Orthorhombic Cu2HgSnTe2Se2 from first principles

Cu2HgSnTe2Se2 was modelled from Cu2HgSnTe4 (I-42m) by replacing 50% of the Te by Se in an ordered pattern.

Method
r2SCAN: meta-GGA DFT, gave the structure
PBEsol: plane-wave DFT, relaxed for itself
MACE-MPA-0: machine-learned potential, relaxed for itself
HSE06: hybrid DFT, relaxed for itself

Computing times, on virtual CPUs of a shared AMD EPYC server
Method | k-points | One run
r2SCAN | 9×9×9 | 4 min on 2 CPUs
PBEsol | 9×9×9 | 3.4 min on 1 CPU
r2SCAN+SOC | 9×9×9 | 2.4 min on 8 CPUs
HSE06 | 9×9×9 | 2 min on 16 CPUs
HISS | 9×9×9 | 1.9 min on 16 CPUs
MACE-MPA-0 | n/a | under 1 s on 1 CPU
One run is the wall time to compute the 8-atom cell from scratch, at fixed geometry with those k-points, plus any analysis of its bands, orbitals and charges, which differs between methods.

The density of states is a broadened average over interpolated bands, and can be 20% or more from the value at the Fermi level itself.

Properties
Property | r2SCAN | PBEsol | MACE-MPA-0 | HSE06
Formation energy (eV/atom) | −0.245 | −0.171 | −0.227 | −0.318
Volume per atom (Å³) | 27.44 | 26.76 | 28.44 | 27.66
Bulk modulus (GPa) | n/a | n/a | 44 | n/a
Density of states within 0.4 eV of E_F (states/eV per atom) | 0.16 | 0.18 | n/a | n/a

It has no band gap in r2SCAN, and the states at the Fermi level are mainly Te p and Cu d.

Stability
At 0 K, r2SCAN finds no imaginary vibration at the zone centre. Its r2SCAN energy of mixing from Cu2HgSnTe4 and Cu2HgSnSe4 in the I-42m structure is +17 meV/atom.

Structure
Orthorhombic, Fmm2 (No. 42), with a = 8.580 Å, b = 8.600 Å, c = 11.903 Å
Cu 8b (1/4, 1/4, 0.2407)
Sn 4a (0, 0, 0.5093)
Te 8c (0, 0.247, 0.3583)
Se 8d (0.258, 0, 0.1426)
Hg 4a (0, 0, 0.0076)